FeCo2Pt5 (Cmmm)

FeCo2Pt5 was derived from Co3Ni5 (Cmmm) by replacing 33.3% of the Co by Fe in an ordered pattern, then replacing Ni by Pt.

The DFT code relaxed the cell in PBEsol, with the DFT code's soft PAW datasets, plane waves to 420 eV, Gaussian smearing of 0.1 eV. That geometry also served for the hybrid HSE06. A copy was also relaxed with the machine-learned potential SevenNet-0 and r2SCAN.

Computing times, on virtual CPUs of a shared AMD EPYC server
Method | k-points | One run
PBEsol | 8×8×12 | 84 s on 2 CPUs
r2SCAN | 8×8×12 | 1.7 min on 2 CPUs
HSE06 | 7×7×10 | 97 s on 16 CPUs
HISS | 7×7×10 | 66 s on 16 CPUs
SevenNet-0 | n/a | under 1 s on 1 CPU
PBEsol+DMFT (w2dynamics) | 10×6×6 | not given
One run is the wall time to compute the 8-atom cell from scratch, at fixed geometry with those k-points, plus any analysis of its bands, orbitals and charges, which differs between methods. DMFT's k-points and times are for primitive cells, which can have fewer atoms, and one run covers its bands and all the iterations of its loop.

HSE06 tends to make a metal's bands too wide and its moments too large, so a GGA is often nearer to measurement. The density of states is a broadened average over interpolated bands, and can be 20% or more from the value at the Fermi level itself. Bulk FeCo2Pt5 was computed with parallel spins. At its relaxed geometry under PBEsol, the lower of two antiparallel starts ends about 30 meV per magnetic atom higher, and no other order was tried.

data_FeCo2Pt5
_symmetry_space_group_name_H-M 'Cmmm'
_symmetry_Int_Tables_number 65
_cell_length_a 7.562
_cell_length_b 7.624
_cell_length_c 3.785
_cell_angle_alpha 90
_cell_angle_beta 90
_cell_angle_gamma 90
loop_
_atom_site_label
_atom_site_fract_x
_atom_site_fract_y
_atom_site_fract_z
Fe1 0 0 0
Co1 0 0.2497 0.5
Pt1 0 0.5 0
Pt2 0.25 0.25 0
Pt3 0.2378 0 0.5

Property | PBEsol | HSE06 | SevenNet-0 | r2SCAN
Formation energy (eV/atom) | −0.095 | n/a | −0.061 | −0.202
Spin moment per atom (μB) | 1.03 | 1.22 | n/a | 1.17
Volume per atom (Å³) | 13.64 | n/a | 14.14 | 14.14
Bulk modulus (GPa) | n/a | n/a | 209 | n/a
Density of states at E_F (states/eV per atom) | 1.16 | 0.33 | n/a | 0.64

It has no band gap in PBEsol, and the states at the Fermi level are mainly Co d and Pt d. It has none in HSE06 or HISS either. Dynamical mean-field theory (PBEsol+DMFT in w2dynamics; U = 7.3 eV and J = 0.88 eV on Co d; U = 6.6 eV and J = 0.82 eV on Fe d) describes the paramagnet at 600 K. Such results depend on U and J. The paramagnet is a metal whose carriers scatter off the localised d electrons of Fe, so no mass enhancement is given. It has unscreened d moments of up to 2.6 μB.

At 0 K, SevenNet-0 finds no imaginary vibration in a supercell of 64 atoms.